Relaxed structures: Mg2Sc2Pt3

One point defect at a time was put into Mg2Sc2Pt3: Pt-on-Sc antisite; Sc-on-Pt antisite (14-fold site). The perfect cell has 49 atoms. Its lattice was held, and the atoms relaxed.

A neutral Pt-on-Sc antisite in Mg2Sc2Pt3 (R-3m), 49-atom cell, relaxed in r2SCAN:
{"group": "R3", "cell": {"a": 12.1, "c": 21.475}, "sites": [["Mg", "3a", 0, 0, 0.1554], ["Mg", "3a", 0, 0, 0.4164], ["Mg", "9b", 0.0461, 0.8026, 0.8238], ["Mg", "9b", 0.0466, 0.8085, 0.0824], ["Mg", "9b", 0.1364, 0.426, 0.1542], ["Mg", "9b", 0.1598, 0.4505, 0.4138], ["Pt", "3a", 0, 0, 0.0301], ["Pt", "3a", 0, 0, 0.286], ["Pt", "3a", 0, 0, 0.5381], ["Pt", "3a", 0, 0, 0.6708], ["Pt", "9b", 0.046, 0.808, 0.9529], ["Pt", "9b", 0.0477, 0.8094, 0.6969], ["Pt", "9b", 0.0496, 0.8102, 0.2076], ["Pt", "9b", 0.1394, 0.426, 0.2848], ["Pt", "9b", 0.1438, 0.4284, 0.0308], ["Pt", "9b", 0.1442, 0.4281, 0.5398], ["Sc", "3a", 0, 0, 0.902], ["Sc", "9b", 0.0451, 0.813, 0.5711], ["Sc", "9b", 0.0485, 0.8096, 0.3363], ["Sc", "9b", 0.1427, 0.4284, 0.6693], ["Sc", "9b", 0.1439, 0.4278, 0.9034]]}

A neutral Pt-on-Sc antisite in Mg2Sc2Pt3 (R-3m), 49-atom cell, relaxed in PBEsol:
{"group": "R3", "cell": {"a": 12.034, "c": 21.366}, "sites": [["Mg", "3a", 0, 0, 0.1553], ["Mg", "3a", 0, 0, 0.417], ["Mg", "9b", 0.0465, 0.8083, 0.0826], ["Mg", "9b", 0.0468, 0.8038, 0.8234], ["Mg", "9b", 0.1367, 0.4261, 0.1543], ["Mg", "9b", 0.1587, 0.4488, 0.4141], ["Pt", "3a", 0, 0, 0.0292], ["Pt", "3a", 0, 0, 0.2861], ["Pt", "3a", 0, 0, 0.5399], ["Pt", "3a", 0, 0, 0.6713], ["Pt", "9b", 0.046, 0.808, 0.953], ["Pt", "9b", 0.0478, 0.8095, 0.6953], ["Pt", "9b", 0.0494, 0.8105, 0.2086], ["Pt", "9b", 0.1404, 0.4271, 0.2849], ["Pt", "9b", 0.1434, 0.4285, 0.03], ["Pt", "9b", 0.144, 0.4283, 0.541], ["Sc", "3a", 0, 0, 0.9019], ["Sc", "9b", 0.0454, 0.812, 0.5701], ["Sc", "9b", 0.0485, 0.8096, 0.3365], ["Sc", "9b", 0.1426, 0.4283, 0.6694], ["Sc", "9b", 0.1437, 0.4278, 0.9033]]}

A neutral Sc-on-Pt antisite (14-fold site) in Mg2Sc2Pt3 (R-3m), 49-atom cell, relaxed in r2SCAN:
{"group": "R-3", "cell": {"a": 12.1, "c": 21.475}, "sites": [["Mg", "6c", 0, 0, 0.1351], ["Mg", "18f", 0.044, 0.8071, 0.5362], ["Mg", "18f", 0.0461, 0.8117, 0.7977], ["Pt", "6c", 0, 0, 0.2566], ["Pt", "18f", 0.0455, 0.8095, 0.6662], ["Pt", "18f", 0.0462, 0.8169, 0.925], ["Pt", "18f", 0.053, 0.8136, 0.4129], ["Sc", "3a", 0, 0, 0], ["Sc", "6c", 0, 0, 0.3844], ["Sc", "18f", 0.0449, 0.8087, 0.2847], ["Sc", "18f", 0.0497, 0.8011, 0.0539]]}

A neutral Sc-on-Pt antisite (14-fold site) in Mg2Sc2Pt3 (R-3m), 49-atom cell, relaxed in PBEsol:
{"group": "R-3", "cell": {"a": 12.034, "c": 21.366}, "sites": [["Mg", "6c", 0, 0, 0.1351], ["Mg", "18f", 0.0444, 0.8072, 0.5361], ["Mg", "18f", 0.0464, 0.8118, 0.7978], ["Pt", "6c", 0, 0, 0.2577], ["Pt", "18f", 0.0457, 0.8095, 0.6662], ["Pt", "18f", 0.0463, 0.8162, 0.9259], ["Pt", "18f", 0.0528, 0.8135, 0.4118], ["Sc", "3a", 0, 0, 0], ["Sc", "6c", 0, 0, 0.3846], ["Sc", "18f", 0.045, 0.8087, 0.2845], ["Sc", "18f", 0.0495, 0.8014, 0.054]]}
